Relaxed structures: CuInS2

In CuInS2, every S atom was replaced by Se or Te. Each began in the structure of CuInS2, and the atoms and the lattice relaxed within its symmetry.

CuInSe2 (I-42d), held on the lattice of CuInS2, relaxed in PBE (VASP):
{"group": "I-42d", "cell": {"a": 5.578, "c": 11.237}, "sites": [["Cu", "4a", 0, 0, 0], ["In", "4b", 0, 0, 0.5], ["Se", "8d", 0.2147, 0.25, 0.125]]}
